Relaxed structures from a DFT study of interstitial N in ZnTe (F-43m)

They can include metastable forms and reference structures, such as a clean host or a free molecule. Learned potentials proposed many of the starting structures, and made any amorphous part.

A periodic cell (NTe27Zn27, charge -2, net moment 1 μB), relaxed in DD-RSH-CAM:
55
Lattice="9.1221 0 -9.1221 0 9.1221 -9.1221 9.1221 9.1221 0" pbc="T T T"
Te 13.7 13.672 -17.004
Te 10.658 10.64 -16.73
Te 16.705 16.735 -16.733
Zn 9.183 12.195 -15.172
Zn 18.199 15.183 -15.206
Zn 14.705 12.439 -14.913
Zn 12.656 14.962 -14.935
Te 10.575 7.566 -13.67
Te 13.686 10.353 -13.685
Te 7.689 10.664 -13.652
Te 10.664 13.687 -13.661
Te 16.712 13.682 -13.705
N 13.694 13.767 -13.679
Te 13.683 17.053 -13.684
Zn 12.677 12.442 -12.458
Zn 14.727 14.967 -12.423
Zn 6.103 12.161 -12.159
Zn 18.191 12.188 -12.192
Zn 9.174 15.186 -12.16
Zn 9.113 9.096 -12.008
Te 7.467 7.478 -10.757
Te 10.572 4.582 -10.672
Te 10.732 10.694 -10.723
Te 7.679 13.645 -10.655
Te 13.66 7.594 -10.641
Te 4.592 10.633 -10.624
Te 16.71 10.638 -10.636
Te 10.664 16.736 -10.633
Te 13.666 13.67 -10.36
Zn 9.124 0.005 -9.121
Zn 9.121 6.248 -9.125
Zn 6.213 9.101 -9.131
Zn 12.028 9.102 -9.117
Zn 9.121 11.984 -9.124
Zn 6.14 3.031 -9.014
Zn 2.97 6.094 -9.011
Te 7.674 4.583 -7.574
Te 4.584 7.594 -7.604
Te 13.652 10.628 -7.626
Te 10.563 13.641 -7.593
Te 10.765 7.486 -7.495
Te 7.508 10.695 -7.524
Zn 9.127 9.098 -6.234
Zn 6.148 0.14 -6.1
Zn 6.093 6.071 -6.07
Zn 2.972 9.02 -6.109
Zn 12.142 12.156 -6.09
Te 4.559 4.535 -4.565
Te 7.669 7.564 -4.575
Te 10.556 10.66 -4.596
Zn 3.033 6.072 -3.053
Zn 2.976 0.14 -3.023
Zn 6.153 9.018 -3.012
Zn 2.984 3.032 -0.105
Zn 6.154 6.097 -0.108

A periodic cell (NTe27Zn27, charge -1), relaxed in HSE06:
55
Lattice="9.1221 0 -9.1221 0 9.1221 -9.1221 9.1221 9.1221 0" pbc="T T T"
Zn 9.043 9.291 -17.989
Te 13.671 13.665 -16.751
Te 16.582 16.687 -16.726
N 9.494 10.211 -16.392
Te 11.316 11.048 -16.382
Zn 9.09 6.161 -15.251
Zn 15.197 12.19 -15.193
Zn 12.003 15.01 -15.179
Te 10.663 7.723 -13.825
Te 10.373 13.518 -13.791
Te 16.727 13.732 -13.704
Te 13.507 16.606 -13.687
Te 7.368 10.528 -13.591
Te 13.811 10.671 -13.547
Zn 12.121 6.204 -12.272
Zn 12.045 12.214 -12.277
Zn 9.128 9.144 -12.22
Zn 18.237 12.204 -12.208
Zn 15.154 15.217 -12.175
Zn 15.299 9.138 -12.061
Zn 9.249 15.208 -12.124
Te 10.666 4.615 -10.735
Te 7.627 7.572 -10.688
Te 13.666 7.611 -10.66
Te 4.614 10.593 -10.704
Te 10.611 10.645 -10.66
Te 13.576 13.697 -10.701
Te 16.777 10.716 -10.616
Te 7.602 13.718 -10.635
Te 10.574 16.854 -10.494
Zn 15.132 12.215 -9.209
Zn 3.025 6.143 -9.124
Zn 9.149 6.072 -9.148
Zn 15.15 6.064 -9.13
Zn 6.144 9.122 -9.143
Zn 12.134 9.13 -9.134
Zn 9.112 12.188 -9.126
Te 7.554 4.569 -7.666
Te 4.696 7.527 -7.624
Te 10.634 7.576 -7.601
Te 13.665 10.644 -7.624
Te 7.609 10.652 -7.594
Te 10.633 13.712 -7.604
Zn 8.509 2.49 -6.494
Zn 3.051 3.071 -6.103
Zn 15.042 9.003 -6.052
Zn 3.364 9.107 -6.064
Zn 9.126 9.124 -6.079
Zn 6.172 6.073 -6.026
Te 4.555 4.595 -4.567
Te 10.653 10.656 -4.574
Te 7.656 7.609 -4.502
Zn 6.059 3.104 -3.012
Zn 12.11 9.099 -3.014
Zn 3.109 3.068 -0.222

A periodic cell (NTe27Zn27, charge +1), relaxed in DD-RSH-CAM:
55
Lattice="9.1221 0 -9.1221 0 9.1221 -9.1221 9.1221 9.1221 0" pbc="T T T"
Te 10.77 10.34 -16.979
Te 13.538 13.579 -16.711
Te 16.352 16.594 -16.53
Zn 9.11 6.147 -15.244
Te 10.639 7.619 -13.722
Te 7.606 10.604 -13.716
Te 13.638 10.666 -13.724
Te 10.539 13.663 -13.674
Te 16.702 13.711 -13.725
Te 13.54 16.677 -13.602
Zn 9.125 3.105 -12.217
Zn 6.085 6.094 -12.169
Zn 9.139 9.12 -12.168
Zn 15.102 9.104 -12.225
Zn 12.113 12.165 -12.19
Zn 9.212 15.373 -12.008
Te 16.558 10.763 -10.777
Te 10.64 4.563 -10.677
Te 7.619 7.588 -10.663
Te 13.621 7.601 -10.657
Te 4.754 10.718 -10.687
Te 13.665 13.668 -10.695
Te 10.62 10.654 -10.648
Te 7.653 13.792 -10.591
Te 10.961 16.913 -10.463
Zn 15.017 5.99 -9.129
Zn 9.14 6.087 -9.142
Zn 6.159 9.131 -9.119
Zn 12.123 9.136 -9.123
Zn 17.378 9.066 -9.114
Zn 9.144 12.2 -9.116
Zn 15.117 12.202 -9.103
Zn 3.209 6.046 -9.041
N 0.964 8.597 -8.783
Te 7.637 4.516 -7.645
Te 4.724 7.571 -7.56
Te 10.619 7.604 -7.602
Te 7.632 10.676 -7.596
Te 13.613 10.672 -7.597
Te 10.639 13.761 -7.626
Zn 9.088 2.945 -6.16
Zn 3.022 3.133 -6.091
Zn 12.075 6.049 -6.077
Zn 3.132 9.049 -6.091
Zn 9.133 9.15 -6.08
Zn 6.074 12.174 -6.1
Zn 6.224 6.056 -6.024
Zn 14.985 9.173 -5.951
Te 4.601 4.586 -4.572
Te 10.638 10.702 -4.587
Te 7.667 7.639 -4.495
Zn 3.129 0.226 -3.064
Zn 6.229 3.164 -3.088
Zn 3.025 6.087 -3.089
Zn 3.056 2.985 -0.157

A periodic cell (NTe27Zn27, net moment 1 μB), relaxed in DD-RSH-CAM:
55
Lattice="9.1221 0 -9.1221 0 9.1221 -9.1221 9.1221 9.1221 0" pbc="T T T"
Te 10.63 10.63 -16.788
Te 13.669 13.708 -16.721
Te 16.694 16.75 -16.721
Zn 9.199 12.114 -15.185
Zn 15.131 12.168 -15.166
Zn 18.082 15.182 -15.119
Te 13.584 10.493 -13.843
Te 10.56 7.564 -13.684
Te 7.593 10.662 -13.688
Te 10.67 13.666 -13.672
Te 13.677 16.743 -13.659
Te 16.57 13.691 -13.585
Zn 12.147 6.122 -12.174
Zn 9.148 9.161 -12.194
Zn 15.143 9.162 -12.197
Zn 12.246 12.12 -12.204
Zn 18.191 12.198 -12.152
Zn 3.061 9.153 -12.141
Zn 9.169 15.187 -12.142
Zn 5.954 6.106 -12.006
Te 10.642 4.569 -10.666
Te 7.659 7.628 -10.672
Te 4.579 10.709 -10.66
Te 10.654 10.658 -10.667
Te 16.6 10.715 -10.664
Te 7.583 13.709 -10.655
Te 10.578 16.816 -10.655
Te 13.662 7.62 -10.649
Te 13.462 13.753 -10.554
Zn 18.129 9.211 -9.163
Zn 6.335 9.438 -9.219
Zn 9.148 12.209 -9.181
Zn 12.156 3.083 -9.12
Zn 5.98 3.167 -9.132
Zn 9.148 6.094 -9.122
Zn 15.189 6.116 -9.121
Zn 12.152 9.154 -9.117
Zn 2.678 6.282 -8.848
Te 5.33 7.301 -8.096
Te 7.702 4.477 -7.611
Te 10.644 7.618 -7.595
Te 13.666 10.671 -7.598
N 3.429 7.539 -7.513
Te 7.706 10.783 -7.518
Te 10.505 13.644 -7.49
Zn 2.907 8.927 -6.25
Zn 6.057 0.03 -6.074
Zn 3.043 3.069 -6.072
Zn 12.157 6.11 -6.06
Zn 9.175 9.162 -6.056
Zn 6.34 6.036 -5.989
Te 4.567 4.654 -4.628
Te 7.68 7.661 -4.488
Te 10.658 10.692 -4.511
Zn 6.064 3.118 -3.099

A periodic cell (NTe27Zn27, atomic moments summing to 0.7 μB), relaxed in r2SCAN+rVV10:
55
Lattice="9.1221 0 -9.1221 0 9.1221 -9.1221 9.1221 9.1221 0" pbc="T T T"
Te 10.61 10.647 -16.8
Te 13.666 13.702 -16.714
Te 16.684 16.75 -16.719
Zn 9.185 12.127 -15.188
Zn 15.138 12.161 -15.172
Zn 18.096 15.191 -15.131
Te 13.591 10.497 -13.839
Te 10.555 7.566 -13.682
Te 7.594 10.662 -13.684
Te 10.659 13.666 -13.668
Te 13.67 16.742 -13.664
Te 16.591 13.685 -13.606
Zn 12.15 6.131 -12.177
Zn 9.146 9.158 -12.186
Zn 15.144 9.161 -12.196
Zn 12.243 12.129 -12.2
Zn 18.196 12.2 -12.154
Zn 3.061 9.158 -12.139
Zn 9.157 15.189 -12.14
Zn 5.964 6.098 -12.037
Te 10.644 4.568 -10.673
Te 7.653 7.619 -10.684
Te 10.652 10.658 -10.666
Te 16.618 10.697 -10.669
Te 7.579 13.708 -10.651
Te 10.584 16.801 -10.657
Te 13.663 7.618 -10.647
Te 4.582 10.693 -10.649
Te 13.489 13.74 -10.573
Zn 18.137 9.196 -9.16
Zn 6.34 9.418 -9.211
Zn 9.148 12.216 -9.18
Zn 12.161 3.088 -9.123
Zn 5.997 3.157 -9.144
Zn 9.151 6.1 -9.132
Zn 15.183 6.115 -9.112
Zn 12.152 9.16 -9.114
Zn 2.663 6.318 -8.811
Te 5.324 7.317 -8.065
Te 7.703 4.479 -7.619
Te 10.643 7.613 -7.599
Te 13.671 10.673 -7.603
N 3.406 7.567 -7.482
Te 7.708 10.773 -7.533
Te 10.517 13.642 -7.503
Zn 2.874 8.958 -6.246
Zn 6.054 0.039 -6.066
Zn 3.047 3.071 -6.071
Zn 12.147 6.108 -6.054
Zn 9.178 9.164 -6.061
Zn 6.34 6.019 -5.983
Te 4.57 4.639 -4.618
Te 7.678 7.655 -4.501
Te 10.662 10.686 -4.518
Zn 6.066 3.11 -3.083
